Relaxed structures: AlP

In AlP, one Al atom in 16 was replaced by Zn, Ga or Hg. All runs used one cell of 32 atoms, in which the atoms and the lattice relaxed.

Zn substituting for Al in AlP (F-43m), 1 in 16, relaxed in PBE (VASP):
{"group": "I-43m", "cell": {"a": 11.008}, "sites": [["Al", "6b", 0, 0, 0.5], ["Al", "24g", 0.0013, 0.2494, 0.2494], ["P", "8c", 0.1251, 0.1251, 0.1251], ["P", "24g", 0.1246, 0.1246, 0.6255], ["Zn", "2a", 0, 0, 0]]}

Ga substituting for Al in AlP (F-43m), 1 in 16, relaxed in PBE (VASP):
{"group": "I-43m", "cell": {"a": 11.011}, "sites": [["Al", "6b", 0, 0, 0.5], ["Al", "24g", 0.0001, 0.25, 0.75], ["Ga", "2a", 0, 0, 0], ["P", "8c", 0.1253, 0.1253, 0.1253], ["P", "24g", 0.125, 0.125, 0.625]]}

Hg substituting for Al in AlP (F-43m), 1 in 16, relaxed in PBE (VASP):
{"group": "I-43m", "cell": {"a": 11.058}, "sites": [["Al", "6b", 0, 0, 0.5], ["Al", "24g", 0.0007, 0.2515, 0.2515], ["Hg", "2a", 0, 0, 0], ["P", "8c", 0.1327, 0.1327, 0.1327], ["P", "24g", 0.1237, 0.1237, 0.6256]]}
